CoRu4Mo3 (C2)

CoRu4Mo3 was built from W5Mo3 (R32; itself made from W by substitution) by replacing W by Co, then replacing 80% of the Co by Ru in an ordered pattern.

Method
VASP relaxed the cell in r2SCAN, with PBE PAW potentials (Co, Mo_sv, Ru_pv), a 450 eV cutoff, Gaussian smearing of 0.1 eV. A copy was also relaxed with PBEsol (VASP) and the machine-learned potential SevenNet-0.

Computing times, on virtual CPUs of a shared Intel Xeon server
Method | k-points | One run
r2SCAN (VASP) | 8×8×8 | not given
r2SCAN (GPAW) | 8×8×8 | 29 min on 8 CPUs
PBEsol (VASP) | 8×8×8 | not given
SevenNet-0 | n/a | under 1 s on 1 CPU
One run is the wall time to compute the 8-atom cell from scratch, at fixed geometry with those k-points, plus any analysis of its bands, orbitals and charges, which differs between methods.

r2SCAN tends to overstate a metal's moments. The density of states is a broadened average over interpolated bands, and can be 20% or more from the value at the Fermi level itself. The spins were started parallel, and another order may lie lower.

Structure
The crystal is monoclinic (C2). Its primitive cell in POSCAR format:
CoRu4Mo3
1.0
3.4319 1.9537 2.8354
-3.4319 1.9537 2.8354
0 -3.9153 2.8408
Mo Ru Co
3 4 1
Direct
0.5025 0.7572 0.239
0.7489 0.2511 0.5
0.2428 0.4975 0.761
0.9961 0.76 0.2335
0.24 0.0039 0.7665
0.7505 0.748 0.7505
0.252 0.2495 0.2495
0.7671 0.2329 0

Properties
Property | r2SCAN | PBEsol | SevenNet-0
Formation energy (eV/atom) | 0.140 | 0.136 | 0.001
Spin moment per atom (μB) | 0.19 | 0.10 | n/a
Volume per atom (Å³) | 14.29 | 13.97 | 14.46
Bulk modulus (GPa) | n/a | n/a | 251
Density of states within 0.4 eV of E_F (states/eV per atom) | 0.94 | 1.06 | n/a

It has no band gap in r2SCAN, and the states at the Fermi level are mainly Ru d and Mo d.

Stability
At 0 K, SevenNet-0 finds no imaginary vibration in a supercell of 64 atoms. In r2SCAN it is unstable against its elements.